Ta2WRh (Fm-3m)

Ta2WRh was built from Ta2WRu (Fm-3m) by replacing Ru by Cu, then replacing Cu by Rh.

We optimised the atoms and lattice with plane-wave r2SCAN in our DFT code, keeping the symmetry. For comparison we relaxed it with the hybrid HSE06 (our DFT code) and PBEsol (our DFT code).

Computing times, on virtual CPUs of a shared AMD EPYC server
Method | k-points | One run
r2SCAN (our DFT code) | 10×10×10 | 24 s on 1 CPU
r2SCAN (VASP) | 10×10×10 | not given
PBEsol (our DFT code) | 10×10×10 | 15 s on 1 CPU
rMS-RPBEl (VASP) | 10×10×10 | not given
MS2 (VASP) | 10×10×10 | not given
HSE06 (our DFT code) | 8×8×8 | 24 s on 4 CPUs
RPA@r2SCAN (VASP) | n/a | not given
PBEsol+DMFT (w2dynamics) | 16×16×16 | not given
One run is the wall time to compute the 4-atom cell from scratch, at fixed geometry with those k-points, plus any analysis of its bands, orbitals and charges, which differs between methods. The RPA's time for a cell covers about twenty starts of its program, on the primitive cell and several k-meshes, which count as one run. DMFT's k-points and times are for primitive cells, which can have fewer atoms, and one run covers its bands and all the iterations of its loop.

HSE06 tends to make a metal's bands too wide and its moments too large, so a GGA is often nearer to measurement. The density of states is a broadened average over interpolated bands, and can be 20% or more from the value at the Fermi level itself.

data_Ta2WRh
_symmetry_space_group_name_H-M 'Fm-3m'
_symmetry_Int_Tables_number 225
_cell_length_a 6.392
_cell_length_b 6.392
_cell_length_c 6.392
_cell_angle_alpha 90
_cell_angle_beta 90
_cell_angle_gamma 90
loop_
_atom_site_label
_atom_site_fract_x
_atom_site_fract_y
_atom_site_fract_z
Rh1 0 0 0.5
Ta1 0.25 0.25 0.25
W1 0 0 0

Property | Method and value
Formation energy (eV/atom) | r2SCAN gives −0.253, HSE06 gives −0.310, PBEsol gives −0.234
Volume per atom (Å³) | r2SCAN gives 16.32, HSE06 gives 16.25, PBEsol gives 16.07
Bulk modulus (GPa) | HSE06 gives 261, PBEsol gives 260
Density of states at E_F (states/eV per atom) | r2SCAN gives 0.87, HSE06 gives 0.76, PBEsol gives 0.91
Shear modulus (GPa) | HSE06 gives 109, PBEsol gives 103
Debye temperature from elasticity (K) | HSE06 gives 338, PBEsol gives 327

It has no band gap in r2SCAN, and the states at the Fermi level are mainly Ta d and Rh d. It has none in HSE06 either. Dynamical mean-field theory (PBEsol+DMFT in w2dynamics; U = 4.5 eV and J = 0.67 eV on Rh d) describes the paramagnet at 600 K. Such results depend on U and J. The paramagnet is a Fermi liquid. It has a mass enhancement of 1.1 and no large unscreened d moment.

At 0 K, r2SCAN finds no imaginary vibration at the zone centre. The RPA's numerical error is about 5 meV per atom in a crystal with a clear gap and 15 in one without, or at times three times that, so it doesn't resolve smaller differences. In RPA@r2SCAN (VASP), at the r2SCAN geometry, this crystal's formation energy from the elements is −0.244 eV/atom.